Relaxed structures: TaGa2Al

Films of TaGa2Al with (100) faces were cut to different thicknesses. Each has the bulk's composition, and bare surfaces. The in-plane lattice was held at the bulk's, and all atoms relaxed.

The (100) surface of TaGa2Al (I-4m2), 3.8 Å film, relaxed in PBEsol (GPAW):
8
Lattice="8.6401 0 0 0 3.7967 0 0 0 14.8983" pbc="T T F"
Ga 0.423 1.898 6.232
Al 6.176 0 6.409
Ga 2.239 0 6.552
Ta 4.123 1.898 6.947
Ta 8.443 0 7.951
Ga 6.559 1.898 8.346
Al 1.855 1.898 8.49
Ga 4.743 0 8.666

The (100) surface of TaGa2Al (I-4m2), 5.7 Å film, relaxed in PBEsol (GPAW):
12
Lattice="8.6401 0 0 0 3.7967 0 0 0 16.7967" pbc="T T F"
Al 6.411 0 6.441
Ga 2.276 0 6.458
Ga 8.595 1.898 6.47
Ta 4.319 1.898 6.611
Ta 0.01 0 8.398
Ga 4.321 0 8.398
Al 2.126 1.898 8.398
Ga 6.502 1.898 8.398
Ta 4.319 1.898 10.186
Ga 2.276 0 10.339
Ga 8.595 1.898 10.327
Al 6.411 0 10.356

The (100) surface of TaGa2Al (I-4m2), 7.6 Å film, relaxed in PBEsol (GPAW):
16
Lattice="8.6401 0 0 0 3.7967 0 0 0 18.695" pbc="T T F"
Ga 8.505 1.898 6.366
Ga 2.29 0 6.488
Al 6.419 0 6.452
Ta 4.341 1.898 6.678
Ta 0.014 0 8.338
Al 2.138 1.898 8.337
Ga 6.524 1.898 8.379
Ga 4.33 0 8.492
Ga 0.01 1.898 10.203
Ga 2.203 0 10.316
Al 6.458 0 10.358
Ta 4.334 1.898 10.357
Ta 0.021 0 12.017
Al 2.099 1.898 12.243
Ga 6.611 1.898 12.207
Ga 4.185 0 12.329
